Relaxed structures from a DFT study of La on Ga's site in Ga2O3 (R-3c)

They can include metastable forms and reference structures, such as a clean host or a free molecule. Learned potentials proposed many of the starting structures, and made any amorphous part.

A periodic cell (Ga31LaO48, charge +3, net moment 1 μB), relaxed in HSE06:
80
Lattice="-4.9855 -8.6352 0 -9.971 0 0 -4.9855 -2.8784 -8.9624" pbc="T T T"
Ga -7.631 -4.368 -8.777
Ga -14.937 -8.532 -8.717
Ga -9.962 -8.514 -8.693
Ga -12.232 -4.251 -8.673
O -8.778 -9.796 -7.915
O -16.573 -8.618 -7.853
O -9.145 -7.009 -7.884
O -11.439 -5.801 -7.872
O -9.274 -4.475 -7.867
O -11.562 -2.637 -7.921
O -7.425 -2.596 -7.924
O -11.689 -8.776 -7.832
O -14.196 -6.925 -7.812
O -6.421 -5.599 -7.808
O -14.107 -9.998 -7.661
La -5.21 -2.832 -7.61
O -13.486 -4.254 -7.119
Ga -12.438 -7.2 -7.018
Ga -7.435 -7.113 -7.023
Ga -9.966 -2.961 -6.939
Ga -17.306 -9.952 -6.591
Ga -9.966 -5.814 -6.443
Ga -12.542 -10.031 -6.272
Ga -14.941 -5.824 -6.23
O -13.29 -3.279 -6.071
O -15.744 -10.233 -5.563
O -10.786 -10.233 -5.592
O -8.199 -8.548 -5.618
O -10.945 -7.244 -5.614
O -8.238 -5.924 -5.603
O -10.706 -4.253 -5.586
O -13.278 -8.51 -5.55
O -15.955 -7.228 -5.547
O -13.205 -6.014 -5.493
O -5.797 -4.251 -5.537
O -8.494 -2.9 -5.532
Ga -9.948 -8.674 -4.854
Ga -14.995 -8.676 -4.742
Ga -12.403 -4.45 -4.743
Ga -7.539 -4.381 -4.75
Ga -7.489 -7.23 -4.181
Ga -5.155 -2.939 -4.207
Ga -12.48 -7.261 -4.145
Ga -9.977 -2.904 -4.148
O -4.012 -4.283 -3.455
O -4.278 -1.394 -3.531
O -9.234 -7.362 -3.397
O -11.718 -5.657 -3.351
O -11.728 -3.001 -3.38
O -11.527 -8.667 -3.314
O -6.51 -8.672 -3.328
O -14.226 -7.351 -3.306
O -6.743 -5.684 -3.289
O -9.008 -4.347 -3.322
O -6.803 -3.035 -3.318
O -9.248 -1.336 -3.296
Ga -2.62 -1.439 -2.693
Ga -9.987 -5.795 -2.597
Ga -4.959 -5.725 -2.599
Ga -7.516 -1.458 -2.503
Ga -14.952 -8.642 -1.978
Ga -10.026 -8.613 -1.997
Ga -12.465 -4.297 -1.988
Ga -7.492 -4.298 -1.924
O -8.272 -8.783 -1.271
O -10.707 -7.023 -1.157
O -13.455 -5.703 -1.214
O -5.735 -4.459 -1.154
O -10.739 -4.425 -1.157
O -3.247 -2.724 -1.192
O -5.942 -1.457 -1.165
O -8.481 -5.73 -1.076
O -13.255 -8.763 -0.98
O -5.699 -7.16 -0.971
O -8.241 -2.714 -1.03
O -10.832 -1.306 -0.833
Ga -7.491 -7.173 -0.483
Ga -12.441 -7.113 -0.404
Ga -10.005 -2.936 -0.358
Ga -4.986 -2.899 -0.328

A periodic cell (Ga31LaO48, charge +2), relaxed in HSE06:
80
Lattice="-4.9855 -8.6352 0 -9.971 0 0 -4.9855 -2.8784 -8.9624" pbc="T T T"
Ga -9.991 -8.517 -8.705
Ga -7.608 -4.38 -8.734
Ga -12.216 -4.251 -8.667
Ga -14.929 -8.534 -8.644
O -8.775 -9.746 -7.909
O -16.606 -8.589 -7.857
O -9.167 -6.998 -7.882
O -11.445 -5.809 -7.87
O -9.293 -4.454 -7.866
O -7.251 -2.759 -7.856
O -11.572 -2.614 -7.928
O -14.061 -9.931 -7.795
O -11.688 -8.776 -7.808
O -14.182 -6.892 -7.795
O -6.411 -5.635 -7.813
La -5.108 -2.86 -7.656
O -13.414 -4.284 -7.067
Ga -12.436 -7.202 -6.984
Ga -7.457 -7.106 -7.02
Ga -9.911 -2.846 -7.024
Ga -17.3 -9.925 -6.588
Ga -12.534 -10.055 -6.362
Ga -9.979 -5.77 -6.439
Ga -14.942 -5.833 -6.225
O -13.263 -3.271 -6.041
O -15.739 -10.22 -5.576
O -10.77 -10.234 -5.599
O -8.205 -8.539 -5.603
O -10.939 -7.229 -5.605
O -8.239 -5.914 -5.613
O -10.716 -4.229 -5.586
O -8.506 -2.884 -5.553
O -13.254 -8.53 -5.549
O -15.954 -7.236 -5.536
O -13.213 -6.028 -5.456
O -5.786 -4.261 -5.537
Ga -9.957 -8.679 -4.852
Ga -7.539 -4.365 -4.765
Ga -14.976 -8.682 -4.743
Ga -12.393 -4.455 -4.725
Ga -7.494 -7.235 -4.167
Ga -9.988 -2.908 -4.185
Ga -5.153 -2.93 -4.225
Ga -12.476 -7.267 -4.133
O -4.271 -1.395 -3.514
O -9.238 -7.362 -3.39
O -4.016 -4.28 -3.448
O -11.729 -2.999 -3.369
O -11.533 -8.678 -3.308
O -6.519 -8.674 -3.322
O -14.231 -7.357 -3.29
O -11.711 -5.659 -3.339
O -6.743 -5.681 -3.306
O -9.012 -4.343 -3.338
O -6.804 -3.041 -3.326
O -9.258 -1.336 -3.302
Ga -9.974 -5.793 -2.553
Ga -4.973 -5.723 -2.592
Ga -2.612 -1.438 -2.646
Ga -7.532 -1.473 -2.51
Ga -14.991 -8.626 -1.966
Ga -10.027 -8.614 -1.995
Ga -12.467 -4.298 -1.986
Ga -7.499 -4.32 -1.931
O -8.293 -8.796 -1.231
O -10.729 -7.036 -1.172
O -13.472 -5.706 -1.222
O -5.742 -4.453 -1.154
O -3.244 -2.733 -1.168
O -5.953 -1.461 -1.164
O -8.486 -5.721 -1.087
O -10.749 -4.444 -1.148
O -13.281 -8.761 -0.953
O -8.239 -2.716 -1.039
O -5.766 -7.16 -0.943
O -10.843 -1.355 -0.887
Ga -12.442 -7.095 -0.396
Ga -10.003 -2.958 -0.371
Ga -7.603 -7.207 -0.301
Ga -4.983 -2.897 -0.32

A periodic cell (Ga31LaO48), relaxed in HSE06:
80
Lattice="-4.9855 -8.6352 0 -9.971 0 0 -4.9855 -2.8784 -8.9624" pbc="T T T"
Ga -14.954 -8.638 -8.666
Ga -9.985 -8.519 -8.703
Ga -12.349 -4.363 -8.704
Ga -7.568 -4.393 -8.703
O -8.798 -9.701 -7.852
O -9.177 -7.002 -7.86
O -11.442 -5.821 -7.862
O -13.964 -4.8 -7.851
O -9.283 -4.449 -7.86
O -7.138 -2.772 -7.851
O -14.062 -10.04 -7.81
O -11.691 -8.794 -7.831
O -16.614 -8.705 -7.81
O -14.186 -7.162 -7.809
O -6.473 -5.733 -7.83
O -11.739 -2.743 -7.83
La -4.984 -2.883 -7.512
Ga -12.455 -7.219 -7.015
Ga -7.459 -7.182 -7.014
Ga -9.991 -2.874 -7.014
Ga -12.531 -10.069 -6.381
Ga -17.404 -10.02 -6.382
Ga -14.926 -5.825 -6.382
Ga -9.968 -5.758 -6.43
O -15.7 -10.201 -5.564
O -10.799 -10.168 -5.559
O -13.228 -8.505 -5.563
O -8.22 -8.478 -5.563
O -15.934 -7.21 -5.562
O -10.943 -7.203 -5.604
O -13.195 -5.917 -5.563
O -8.23 -5.882 -5.604
O -5.737 -4.275 -5.56
O -10.734 -4.195 -5.604
O -8.491 -2.887 -5.562
O -13.371 -2.837 -5.561
Ga -14.954 -8.638 -4.759
Ga -9.982 -8.641 -4.788
Ga -12.458 -4.307 -4.788
Ga -7.466 -4.33 -4.787
Ga -4.983 -2.88 -4.293
Ga -12.458 -7.186 -4.173
Ga -7.486 -7.201 -4.174
Ga -9.96 -2.888 -4.173
O -9.231 -7.319 -3.37
O -11.69 -5.612 -3.371
O -8.983 -4.34 -3.371
O -3.986 -4.291 -3.389
O -6.701 -3.035 -3.387
O -4.258 -1.31 -3.389
O -11.521 -8.625 -3.316
O -6.491 -8.638 -3.331
O -14.199 -7.327 -3.33
O -6.707 -5.669 -3.315
O -11.673 -2.975 -3.314
O -9.212 -1.305 -3.33
Ga -4.942 -5.73 -2.567
Ga -7.471 -1.488 -2.566
Ga -2.534 -1.42 -2.566
Ga -9.968 -5.758 -2.541
Ga -14.954 -8.637 -1.959
Ga -9.998 -8.627 -1.981
Ga -7.469 -4.351 -1.98
Ga -12.436 -4.298 -1.981
O -8.272 -8.781 -1.187
O -13.431 -5.716 -1.187
O -8.201 -2.782 -1.189
O -10.734 -7.063 -1.128
O -8.458 -5.771 -1.127
O -5.727 -4.452 -1.144
O -10.712 -4.447 -1.129
O -3.252 -2.743 -1.142
O -5.969 -1.451 -1.142
O -13.277 -8.745 -0.99
O -5.73 -7.137 -0.987
O -10.896 -1.4 -0.987
Ga -7.551 -7.22 -0.293
Ga -12.441 -7.121 -0.294
Ga -9.91 -2.936 -0.293
Ga -4.982 -2.881 -0.312

A periodic cell (Ga31LaO48, charge +1, net moment 1 μB), relaxed in HSE06:
80
Lattice="-4.9855 -8.6352 0 -9.971 0 0 -4.9855 -2.8784 -8.9624" pbc="T T T"
Ga -14.977 -8.652 -8.732
Ga -9.985 -8.53 -8.692
Ga -12.322 -4.382 -8.742
Ga -7.582 -4.371 -8.696
O -9.179 -7 -7.86
O -11.43 -5.809 -7.858
O -13.973 -5.001 -7.881
O -9.282 -4.43 -7.856
O -14.056 -10 -7.813
O -8.81 -9.734 -7.837
O -11.688 -8.772 -7.82
O -16.605 -8.696 -7.819
O -6.459 -5.728 -7.841
O -11.75 -2.765 -7.834
O -7.104 -2.745 -7.85
O -14.14 -7.138 -7.721
La -4.945 -2.952 -7.519
Ga -7.464 -7.177 -7.026
Ga -9.995 -2.852 -7.014
Ga -12.363 -7.208 -6.946
Ga -12.508 -10.061 -6.385
Ga -17.417 -10.02 -6.376
Ga -9.945 -5.735 -6.426
Ga -14.959 -5.835 -6.284
O -15.707 -10.204 -5.574
O -10.774 -10.175 -5.581
O -13.219 -8.498 -5.558
O -8.218 -8.474 -5.568
O -15.939 -7.232 -5.554
O -10.921 -7.182 -5.578
O -8.213 -5.877 -5.608
O -5.74 -4.266 -5.562
O -10.728 -4.19 -5.594
O -13.373 -2.857 -5.57
O -8.489 -2.872 -5.572
O -13.195 -5.911 -5.545
Ga -14.95 -8.656 -4.754
Ga -9.97 -8.646 -4.794
Ga -12.448 -4.308 -4.775
Ga -7.479 -4.317 -4.786
Ga -4.977 -2.876 -4.289
Ga -7.485 -7.203 -4.172
Ga -9.967 -2.887 -4.184
Ga -12.461 -7.185 -4.145
O -9.228 -7.324 -3.367
O -11.693 -5.607 -3.359
O -8.986 -4.336 -3.376
O -3.989 -4.29 -3.383
O -6.7 -3.041 -3.402
O -4.26 -1.308 -3.395
O -11.524 -8.63 -3.314
O -6.492 -8.638 -3.33
O -14.201 -7.323 -3.321
O -6.711 -5.669 -3.314
O -11.671 -2.97 -3.299
O -9.218 -1.304 -3.333
Ga -9.964 -5.764 -2.575
Ga -4.95 -5.723 -2.554
Ga -7.47 -1.502 -2.599
Ga -2.548 -1.411 -2.575
Ga -14.956 -8.608 -1.97
Ga -10.001 -8.628 -1.982
Ga -7.465 -4.354 -1.986
Ga -12.457 -4.301 -1.982
O -8.278 -8.773 -1.177
O -13.435 -5.721 -1.175
O -8.22 -2.783 -1.21
O -5.966 -1.466 -1.161
O -10.752 -7.067 -1.137
O -8.473 -5.755 -1.116
O -5.731 -4.451 -1.14
O -10.713 -4.447 -1.123
O -3.241 -2.735 -1.139
O -5.733 -7.122 -0.986
O -10.911 -1.351 -0.984
O -13.304 -8.77 -0.949
Ga -9.988 -2.882 -0.433
Ga -7.544 -7.207 -0.297
Ga -12.458 -7.136 -0.289
Ga -4.969 -2.89 -0.315

A periodic cell (Ga31LaO48, charge +4), relaxed in HSE06:
80
Lattice="-4.9855 -8.6352 0 -9.971 0 0 -4.9855 -2.8784 -8.9624" pbc="T T T"
O -18.927 -11.372 -8.943
Ga -10.078 -8.573 -8.79
Ga -12.065 -4.357 -8.692
Ga -7.564 -4.313 -8.725
Ga -14.856 -8.567 -8.576
O -18.846 -10.163 -8.174
O -9.202 -7.12 -7.875
O -7.006 -2.7 -7.89
O -14.036 -10.032 -7.769
O -11.69 -8.783 -7.815
O -16.634 -8.735 -7.804
O -14.189 -6.938 -7.781
O -11.43 -5.82 -7.792
O -6.376 -5.636 -7.758
O -9.24 -4.497 -7.842
O -11.681 -2.779 -7.808
La -5.105 -3.355 -7.063
Ga -12.426 -7.226 -6.986
Ga -7.525 -7.215 -7.004
Ga -9.919 -2.919 -6.979
Ga -12.521 -10.076 -6.392
Ga -9.984 -5.8 -6.375
Ga -17.349 -10.15 -6.299
Ga -14.997 -6.1 -6.136
O -8.319 -8.633 -5.716
O -13.245 -8.5 -5.583
O -10.98 -7.243 -5.57
O -8.249 -5.972 -5.594
O -13.224 -5.854 -5.641
O -10.704 -4.236 -5.556
O -15.66 -10.28 -5.547
O -10.815 -10.298 -5.519
O -16.058 -7.414 -5.546
O -13.373 -2.903 -5.51
O -8.447 -2.937 -5.543
O -5.752 -4.518 -5.299
Ga -14.932 -8.738 -4.75
Ga -10.003 -8.708 -4.829
Ga -12.425 -4.35 -4.736
Ga -7.554 -4.419 -4.686
Ga -12.465 -7.224 -4.151
Ga -9.973 -2.924 -4.151
Ga -7.537 -7.254 -4.142
Ga -5.012 -2.913 -4.085
O -6.565 -8.719 -3.378
O -9.261 -7.362 -3.395
O -14.265 -7.314 -3.426
O -4.285 -1.326 -3.379
O -11.567 -8.654 -3.272
O -11.721 -5.651 -3.35
O -6.816 -5.712 -3.271
O -9.007 -4.315 -3.258
O -4.001 -4.315 -3.329
O -6.757 -3.088 -3.294
O -11.682 -3.008 -3.295
O -9.235 -1.317 -3.281
Ga -5.023 -5.75 -2.604
Ga -7.48 -1.523 -2.62
Ga -2.582 -1.473 -2.577
Ga -9.977 -5.792 -2.536
Ga -15.141 -8.598 -2.063
Ga -9.973 -8.641 -1.993
Ga -12.47 -4.295 -1.99
Ga -7.487 -4.333 -1.896
O -8.251 -8.777 -1.181
O -13.224 -8.368 -1.158
O -5.91 -1.481 -1.169
O -10.617 -7.059 -1.142
O -5.794 -7.047 -1.149
O -13.465 -5.664 -1.148
O -10.764 -4.496 -1.083
O -5.759 -4.411 -1.13
O -3.2 -2.734 -1.118
O -8.466 -5.693 -1.028
O -10.868 -1.371 -0.965
O -8.253 -2.518 -0.931
Ga -12.235 -6.809 -0.366
Ga -10.049 -2.959 -0.379
Ga -7.546 -7.203 -0.311
Ga -4.889 -2.938 -0.296

A periodic cell (Ga31LaO48, charge +4), relaxed in DD-RSH-CAM:
80
Lattice="-4.9855 -8.6352 0 -9.971 0 0 -4.9855 -2.8784 -8.9624" pbc="T T T"
O -18.922 -11.357 -8.933
Ga -10.085 -8.566 -8.8
Ga -12.05 -4.36 -8.695
Ga -7.567 -4.313 -8.736
Ga -14.857 -8.568 -8.586
O -18.835 -10.163 -8.195
O -9.199 -7.123 -7.878
O -7.027 -2.699 -7.895
O -14.041 -10.027 -7.765
O -11.692 -8.782 -7.816
O -16.635 -8.732 -7.812
O -14.189 -6.946 -7.78
O -11.427 -5.823 -7.789
O -6.367 -5.632 -7.763
O -9.239 -4.501 -7.844
O -11.675 -2.792 -7.794
La -5.119 -3.325 -7.059
Ga -12.426 -7.225 -6.979
Ga -7.528 -7.227 -6.993
Ga -9.917 -2.922 -6.973
Ga -12.534 -10.069 -6.395
Ga -9.985 -5.8 -6.38
Ga -17.339 -10.156 -6.296
Ga -15.002 -6.1 -6.146
O -8.313 -8.64 -5.71
O -13.247 -8.5 -5.577
O -10.979 -7.245 -5.571
O -8.25 -5.977 -5.596
O -13.23 -5.863 -5.634
O -10.704 -4.238 -5.555
O -15.657 -10.278 -5.54
O -10.824 -10.289 -5.513
O -16.054 -7.411 -5.541
O -13.37 -2.906 -5.51
O -8.45 -2.94 -5.546
O -5.755 -4.515 -5.309
Ga -10.001 -8.707 -4.821
Ga -14.933 -8.736 -4.738
Ga -12.426 -4.355 -4.735
Ga -7.553 -4.423 -4.685
Ga -12.464 -7.226 -4.156
Ga -9.974 -2.927 -4.156
Ga -7.535 -7.254 -4.144
Ga -5.012 -2.915 -4.083
O -6.563 -8.715 -3.369
O -9.258 -7.364 -3.393
O -14.262 -7.321 -3.415
O -11.722 -5.65 -3.353
O -4.285 -1.328 -3.379
O -11.568 -8.656 -3.269
O -6.807 -5.712 -3.277
O -9.005 -4.322 -3.267
O -4.003 -4.315 -3.332
O -6.757 -3.09 -3.292
O -11.685 -3.007 -3.298
O -9.233 -1.318 -3.281
Ga -5.015 -5.753 -2.599
Ga -7.48 -1.528 -2.615
Ga -2.583 -1.47 -2.575
Ga -9.98 -5.793 -2.534
Ga -15.141 -8.599 -2.059
Ga -9.974 -8.639 -1.998
Ga -12.468 -4.291 -2
Ga -7.481 -4.347 -1.912
O -8.255 -8.777 -1.182
O -13.464 -5.653 -1.154
O -5.903 -1.48 -1.167
O -13.229 -8.361 -1.14
O -10.625 -7.053 -1.147
O -5.793 -7.046 -1.143
O -10.76 -4.491 -1.091
O -5.759 -4.411 -1.13
O -3.2 -2.733 -1.121
O -8.465 -5.697 -1.034
O -10.869 -1.369 -0.965
O -8.253 -2.509 -0.926
Ga -12.242 -6.801 -0.369
Ga -10.048 -2.959 -0.376
Ga -7.549 -7.202 -0.306
Ga -4.883 -2.942 -0.29

A periodic cell (Ga31LaO48, charge +3, net moment 1 μB), relaxed in DD-RSH-CAM:
80
Lattice="-4.9855 -8.6352 0 -9.971 0 0 -4.9855 -2.8784 -8.9624" pbc="T T T"
Ga -7.623 -4.342 -8.778
Ga -14.954 -8.507 -8.741
Ga -9.96 -8.504 -8.701
Ga -12.225 -4.252 -8.67
O -7.428 -2.578 -7.954
O -8.765 -9.79 -7.935
O -16.578 -8.594 -7.854
O -9.146 -7.002 -7.88
O -11.428 -5.797 -7.865
O -9.267 -4.472 -7.867
O -11.562 -2.636 -7.911
O -11.686 -8.768 -7.831
O -14.194 -6.921 -7.818
O -6.417 -5.598 -7.805
O -14.191 -9.928 -7.586
La -5.211 -2.821 -7.584
O -13.488 -4.271 -7.136
Ga -12.434 -7.197 -7.016
Ga -7.435 -7.098 -7.019
Ga -9.983 -2.989 -6.92
Ga -17.287 -9.92 -6.616
Ga -9.966 -5.824 -6.444
Ga -12.55 -10.043 -6.291
Ga -14.941 -5.83 -6.237
O -13.274 -3.32 -6.083
O -15.739 -10.226 -5.569
O -10.801 -10.234 -5.575
O -8.204 -8.55 -5.618
O -10.944 -7.249 -5.611
O -8.237 -5.927 -5.601
O -10.704 -4.263 -5.581
O -13.272 -8.522 -5.543
O -15.955 -7.228 -5.543
O -13.207 -6.025 -5.499
O -5.794 -4.262 -5.516
O -8.503 -2.907 -5.539
Ga -9.949 -8.679 -4.847
Ga -14.992 -8.672 -4.731
Ga -12.406 -4.465 -4.746
Ga -7.544 -4.385 -4.739
Ga -12.482 -7.272 -4.162
Ga -7.488 -7.234 -4.19
Ga -5.169 -2.947 -4.195
Ga -9.976 -2.902 -4.149
O -4.01 -4.288 -3.454
O -4.283 -1.401 -3.539
O -9.233 -7.366 -3.395
O -11.72 -5.659 -3.358
O -11.73 -3.005 -3.384
O -11.526 -8.665 -3.305
O -6.509 -8.676 -3.327
O -14.226 -7.357 -3.306
O -6.747 -5.687 -3.286
O -9.009 -4.353 -3.322
O -6.813 -3.041 -3.306
O -9.249 -1.34 -3.293
Ga -2.629 -1.442 -2.7
Ga -9.992 -5.801 -2.603
Ga -4.958 -5.731 -2.587
Ga -7.516 -1.459 -2.49
Ga -14.945 -8.65 -1.978
Ga -10.035 -8.612 -2.005
Ga -12.465 -4.288 -1.999
Ga -7.492 -4.305 -1.922
O -8.275 -8.79 -1.291
O -10.707 -7.018 -1.158
O -13.45 -5.696 -1.22
O -10.738 -4.417 -1.163
O -3.235 -2.715 -1.184
O -5.939 -1.455 -1.156
O -8.477 -5.745 -1.062
O -5.732 -4.455 -1.146
O -13.237 -8.767 -0.993
O -5.684 -7.148 -0.992
O -8.238 -2.717 -1.03
O -10.817 -1.302 -0.817
Ga -7.467 -7.19 -0.514
Ga -12.446 -7.11 -0.416
Ga -10.004 -2.934 -0.352
Ga -4.978 -2.894 -0.318

A periodic cell (Ga31LaO48, charge +2), relaxed in DD-RSH-CAM:
80
Lattice="-4.9855 -8.6352 0 -9.971 0 0 -4.9855 -2.8784 -8.9624" pbc="T T T"
Ga -14.926 -8.536 -8.651
Ga -9.989 -8.513 -8.715
Ga -7.603 -4.374 -8.743
Ga -12.211 -4.246 -8.666
O -8.766 -9.742 -7.923
O -16.597 -8.581 -7.853
O -9.168 -6.999 -7.882
O -11.439 -5.804 -7.865
O -9.284 -4.453 -7.866
O -7.244 -2.753 -7.869
O -11.567 -2.611 -7.923
O -14.062 -9.933 -7.796
O -11.686 -8.772 -7.805
O -14.181 -6.897 -7.795
O -6.415 -5.637 -7.81
La -5.104 -2.845 -7.632
O -13.417 -4.283 -7.083
Ga -12.433 -7.199 -6.98
Ga -7.459 -7.102 -7.015
Ga -9.91 -2.848 -7.02
Ga -17.282 -9.908 -6.604
Ga -12.545 -10.049 -6.37
Ga -9.977 -5.771 -6.445
Ga -14.944 -5.841 -6.227
O -13.249 -3.297 -6.055
O -15.734 -10.216 -5.577
O -10.782 -10.231 -5.591
O -8.206 -8.541 -5.607
O -10.939 -7.232 -5.606
O -8.239 -5.915 -5.613
O -10.712 -4.233 -5.585
O -8.506 -2.885 -5.557
O -13.258 -8.531 -5.544
O -15.954 -7.237 -5.53
O -13.213 -6.029 -5.462
O -5.788 -4.268 -5.524
Ga -9.958 -8.679 -4.846
Ga -7.544 -4.369 -4.758
Ga -14.977 -8.683 -4.729
Ga -12.392 -4.461 -4.729
Ga -7.494 -7.236 -4.171
Ga -9.99 -2.909 -4.193
Ga -5.164 -2.933 -4.219
Ga -12.48 -7.271 -4.141
O -4.278 -1.396 -3.514
O -9.239 -7.363 -3.391
O -4.018 -4.28 -3.448
O -11.732 -2.998 -3.372
O -11.539 -8.676 -3.301
O -6.523 -8.677 -3.319
O -14.234 -7.358 -3.288
O -11.713 -5.658 -3.345
O -6.744 -5.682 -3.302
O -9.014 -4.347 -3.343
O -6.809 -3.042 -3.32
O -9.26 -1.337 -3.3
Ga -9.978 -5.793 -2.55
Ga -4.97 -5.722 -2.589
Ga -2.622 -1.439 -2.647
Ga -7.536 -1.475 -2.499
Ga -14.993 -8.628 -1.962
Ga -10.032 -8.612 -1.999
Ga -12.467 -4.294 -1.998
Ga -7.5 -4.324 -1.936
O -8.297 -8.797 -1.237
O -10.734 -7.034 -1.175
O -13.469 -5.702 -1.23
O -5.74 -4.45 -1.151
O -10.749 -4.444 -1.151
O -3.243 -2.731 -1.169
O -5.953 -1.46 -1.157
O -8.485 -5.725 -1.089
O -13.277 -8.761 -0.952
O -8.242 -2.721 -1.044
O -5.765 -7.161 -0.939
O -10.833 -1.354 -0.872
Ga -12.445 -7.095 -0.4
Ga -10.003 -2.963 -0.366
Ga -7.603 -7.208 -0.298
Ga -4.98 -2.894 -0.309

A periodic cell (Ga31LaO48), relaxed in DD-RSH-CAM:
80
Lattice="-4.9855 -8.6352 0 -9.971 0 0 -4.9855 -2.8784 -8.9624" pbc="T T T"
Ga -14.954 -8.637 -8.662
Ga -9.982 -8.524 -8.708
Ga -12.355 -4.363 -8.709
Ga -7.566 -4.388 -8.709
O -8.793 -9.71 -7.868
O -9.183 -7.005 -7.858
O -11.441 -5.814 -7.86
O -13.974 -4.801 -7.867
O -9.279 -4.452 -7.858
O -7.135 -2.764 -7.867
O -14.064 -10.042 -7.812
O -11.691 -8.79 -7.828
O -16.615 -8.702 -7.812
O -14.183 -7.163 -7.811
O -6.476 -5.734 -7.827
O -11.735 -2.745 -7.827
La -4.982 -2.881 -7.509
Ga -12.454 -7.217 -7.014
Ga -7.461 -7.181 -7.014
Ga -9.99 -2.876 -7.013
Ga -12.538 -10.067 -6.388
Ga -17.399 -10.015 -6.389
Ga -14.925 -5.832 -6.388
Ga -9.968 -5.759 -6.434
O -15.699 -10.2 -5.564
O -13.23 -8.505 -5.564
O -8.22 -8.478 -5.564
O -15.934 -7.211 -5.563
O -10.945 -7.202 -5.601
O -13.195 -5.918 -5.564
O -8.23 -5.885 -5.602
O -5.735 -4.281 -5.55
O -10.731 -4.194 -5.602
O -8.491 -2.886 -5.563
O -10.805 -10.166 -5.549
O -13.366 -2.833 -5.55
Ga -14.954 -8.638 -4.755
Ga -9.982 -8.637 -4.783
Ga -12.455 -4.309 -4.783
Ga -7.469 -4.331 -4.782
Ga -4.983 -2.88 -4.288
Ga -12.459 -7.187 -4.176
Ga -7.485 -7.202 -4.177
Ga -9.96 -2.886 -4.176
O -9.232 -7.319 -3.369
O -11.689 -5.611 -3.37
O -8.982 -4.34 -3.371
O -3.98 -4.291 -3.39
O -6.704 -3.04 -3.389
O -4.261 -1.305 -3.39
O -11.522 -8.626 -3.313
O -6.491 -8.64 -3.331
O -14.201 -7.326 -3.33
O -6.706 -5.669 -3.313
O -11.674 -2.974 -3.311
O -9.211 -1.304 -3.33
Ga -4.936 -5.725 -2.567
Ga -7.47 -1.496 -2.566
Ga -2.54 -1.416 -2.566
Ga -9.968 -5.758 -2.535
Ga -14.953 -8.637 -1.957
Ga -10.004 -8.626 -1.983
Ga -7.467 -4.357 -1.982
Ga -12.433 -4.294 -1.982
O -8.279 -8.783 -1.193
O -13.43 -5.71 -1.192
O -8.196 -2.788 -1.195
O -10.737 -7.061 -1.127
O -8.459 -5.774 -1.126
O -5.723 -4.455 -1.138
O -10.709 -4.446 -1.127
O -3.251 -2.738 -1.137
O -5.973 -1.453 -1.137
O -13.277 -8.744 -0.99
O -5.731 -7.138 -0.986
O -10.895 -1.4 -0.986
Ga -7.552 -7.223 -0.295
Ga -12.444 -7.12 -0.295
Ga -9.908 -2.935 -0.295
Ga -4.982 -2.881 -0.303

A periodic cell (Ga31LaO48, charge +1, net moment 1 μB), relaxed in DD-RSH-CAM:
80
Lattice="-4.9855 -8.6352 0 -9.971 0 0 -4.9855 -2.8784 -8.9624" pbc="T T T"
Ga -14.999 -8.69 -8.766
Ga -9.986 -8.531 -8.697
Ga -12.347 -4.397 -8.739
Ga -7.59 -4.37 -8.696
O -8.806 -9.737 -7.854
O -9.183 -7.003 -7.856
O -14 -5.027 -7.921
O -7.101 -2.742 -7.868
O -14.065 -10.008 -7.822
O -11.68 -8.773 -7.807
O -16.603 -8.697 -7.82
O -11.43 -5.806 -7.848
O -6.482 -5.729 -7.842
O -9.283 -4.432 -7.849
O -11.756 -2.771 -7.827
O -14.125 -7.232 -7.638
La -4.946 -2.967 -7.516
Ga -7.458 -7.171 -7.033
Ga -10.001 -2.853 -7.015
Ga -12.323 -7.211 -6.918
Ga -12.507 -10.06 -6.392
Ga -17.41 -10.014 -6.384
Ga -9.93 -5.724 -6.426
Ga -14.938 -5.827 -6.298
O -15.705 -10.199 -5.574
O -10.777 -10.169 -5.57
O -13.214 -8.501 -5.55
O -8.213 -8.471 -5.576
O -15.925 -7.222 -5.556
O -10.912 -7.177 -5.572
O -8.209 -5.874 -5.601
O -5.731 -4.272 -5.555
O -10.723 -4.183 -5.588
O -8.484 -2.871 -5.579
O -13.366 -2.849 -5.563
O -13.183 -5.904 -5.536
Ga -14.948 -8.652 -4.752
Ga -9.963 -8.645 -4.79
Ga -12.443 -4.302 -4.766
Ga -7.474 -4.313 -4.783
Ga -4.974 -2.872 -4.294
Ga -7.48 -7.198 -4.183
Ga -9.964 -2.881 -4.192
Ga -12.465 -7.18 -4.132
O -9.226 -7.324 -3.373
O -11.689 -5.602 -3.351
O -8.982 -4.333 -3.381
O -3.984 -4.283 -3.381
O -6.696 -3.042 -3.409
O -4.261 -1.305 -3.394
O -11.528 -8.627 -3.304
O -6.495 -8.632 -3.336
O -14.202 -7.314 -3.316
O -6.71 -5.665 -3.31
O -11.667 -2.97 -3.293
O -9.217 -1.299 -3.336
Ga -9.957 -5.761 -2.59
Ga -4.947 -5.709 -2.552
Ga -7.47 -1.513 -2.602
Ga -2.548 -1.404 -2.572
Ga -14.961 -8.596 -1.976
Ga -10.011 -8.634 -1.984
Ga -7.464 -4.362 -1.991
Ga -12.453 -4.294 -1.978
O -8.29 -8.777 -1.185
O -13.436 -5.713 -1.179
O -8.216 -2.788 -1.232
O -10.766 -7.067 -1.142
O -8.477 -5.764 -1.121
O -10.701 -4.437 -1.113
O -5.733 -4.45 -1.134
O -3.248 -2.733 -1.133
O -5.978 -1.467 -1.148
O -5.739 -7.116 -0.989
O -10.924 -1.344 -1.008
O -13.323 -8.765 -0.942
Ga -9.991 -2.85 -0.455
Ga -7.546 -7.216 -0.297
Ga -12.476 -7.143 -0.289
Ga -4.975 -2.89 -0.303
